Relaxed structures: GeC

A uniaxial stress strained GeC along [0001]. Positive strain is tensile. The atoms and the rest of the lattice relaxed, so that the only stress is the imposed one.

GeC (P63/mmc), relaxed in vdW-DF2 (SIESTA):
{"group": "P6_3/mmc", "cell": {"a": 3.308, "c": 7.839}, "sites": [["C", "2c", "1/3", "2/3", 0.25], ["Ge", "2b", 0, 0, 0.25]]}

GeC (P63/mmc), -1.2% uniaxial strain along [0001], relaxed in r2SCAN+rVV10 (VASP) (doubtful: two programs disagree under rev-vdW-DF2):
{"group": "P6_3/mmc", "cell": {"a": 3.215, "c": 7.12}, "sites": [["C", "2c", "1/3", "2/3", 0.25], ["Ge", "2b", 0, 0, 0.25]]}

GeC (P63/mmc), -1.2% uniaxial strain along [0001], relaxed in rev-vdW-DF2 (Quantum ESPRESSO) (doubtful: two programs disagree under rev-vdW-DF2):
{"group": "P6_3/mmc", "cell": {"a": 3.231, "c": 7.024}, "sites": [["C", "2c", "1/3", "2/3", 0.25], ["Ge", "2b", 0, 0, 0.25]]}

GeC (P63/mmc), -1.2% uniaxial strain along [0001], relaxed in LDA (GPAW):
{"group": "P6_3/mmc", "cell": {"a": 3.213, "c": 6.857}, "sites": [["C", "2c", "1/3", "2/3", 0.25], ["Ge", "2b", 0, 0, 0.25]]}

GeC (P63/mmc), -1.2% uniaxial strain along [0001], relaxed in vdW-DF2 (SIESTA):
{"group": "P6_3/mmc", "cell": {"a": 3.309, "c": 7.737}, "sites": [["C", "2c", "1/3", "2/3", 0.25], ["Ge", "2b", 0, 0, 0.25]]}

GeC (P63/mmc), -2.4% uniaxial strain along [0001], relaxed in r2SCAN+rVV10 (VASP) (doubtful: two programs disagree under rev-vdW-DF2):
{"group": "P6_3/mmc", "cell": {"a": 3.215, "c": 7.034}, "sites": [["C", "2c", "1/3", "2/3", 0.25], ["Ge", "2b", 0, 0, 0.25]]}

GeC (P63/mmc), -2.4% uniaxial strain along [0001], relaxed in rev-vdW-DF2 (Quantum ESPRESSO) (doubtful: two programs disagree under rev-vdW-DF2):
{"group": "P6_3/mmc", "cell": {"a": 3.231, "c": 6.938}, "sites": [["C", "2c", "1/3", "2/3", 0.25], ["Ge", "2b", 0, 0, 0.25]]}

GeC (P63/mmc), -2.4% uniaxial strain along [0001], relaxed in LDA (GPAW):
{"group": "P6_3/mmc", "cell": {"a": 3.213, "c": 6.773}, "sites": [["C", "2c", "1/3", "2/3", 0.25], ["Ge", "2b", 0, 0, 0.25]]}

GeC (P63/mmc), -2.4% uniaxial strain along [0001], relaxed in vdW-DF2 (SIESTA):
{"group": "P6_3/mmc", "cell": {"a": 3.309, "c": 7.643}, "sites": [["C", "2c", "1/3", "2/3", 0.25], ["Ge", "2b", 0, 0, 0.25]]}

GeC (P63/mmc), -3.6% uniaxial strain along [0001], relaxed in r2SCAN+rVV10 (VASP) (doubtful: two programs disagree under rev-vdW-DF2):
{"group": "P6_3/mmc", "cell": {"a": 3.215, "c": 6.947}, "sites": [["C", "2c", "1/3", "2/3", 0.25], ["Ge", "2b", 0, 0, 0.25]]}

GeC (P63/mmc), -3.6% uniaxial strain along [0001], relaxed in rev-vdW-DF2 (Quantum ESPRESSO) (doubtful: two programs disagree under rev-vdW-DF2):
{"group": "P6_3/mmc", "cell": {"a": 3.231, "c": 6.853}, "sites": [["C", "2c", "1/3", "2/3", 0.25], ["Ge", "2b", 0, 0, 0.25]]}

GeC (P63/mmc), -3.6% uniaxial strain along [0001], relaxed in LDA (GPAW):
{"group": "P6_3/mmc", "cell": {"a": 3.214, "c": 6.69}, "sites": [["C", "2c", "1/3", "2/3", 0.25], ["Ge", "2b", 0, 0, 0.25]]}

GeC (P63/mmc), -3.6% uniaxial strain along [0001], relaxed in vdW-DF2 (SIESTA):
{"group": "P6_3/mmc", "cell": {"a": 3.309, "c": 7.549}, "sites": [["C", "2c", "1/3", "2/3", 0.25], ["Ge", "2b", 0, 0, 0.25]]}

GeC (P63/mmc), -3.6% uniaxial strain along [0001], other dimensions held, relaxed in r2SCAN+rVV10 (VASP) (doubtful: two programs disagree under rev-vdW-DF2):
{"group": "P6_3/mmc", "cell": {"a": 3.215, "c": 6.947}, "sites": [["C", "2c", "1/3", "2/3", 0.25], ["Ge", "2b", 0, 0, 0.25]]}

GeC (P63/mmc), -3.6% uniaxial strain along [0001], other dimensions held, relaxed in rev-vdW-DF2 (Quantum ESPRESSO) (doubtful: two programs disagree under rev-vdW-DF2):
{"group": "P6_3/mmc", "cell": {"a": 3.231, "c": 6.853}, "sites": [["C", "2c", "1/3", "2/3", 0.25], ["Ge", "2b", 0, 0, 0.25]]}

GeC (P63/mmc), -3.6% uniaxial strain along [0001], other dimensions held, relaxed in LDA (GPAW):
{"group": "P6_3/mmc", "cell": {"a": 3.213, "c": 6.69}, "sites": [["C", "2c", "1/3", "2/3", 0.25], ["Ge", "2b", 0, 0, 0.25]]}

GeC (P63/mmc), -3.6% uniaxial strain along [0001], other dimensions held, relaxed in vdW-DF2 (SIESTA):
{"group": "P6_3/mmc", "cell": {"a": 3.309, "c": 7.549}, "sites": [["C", "2c", "1/3", "2/3", 0.25], ["Ge", "2b", 0, 0, 0.25]]}
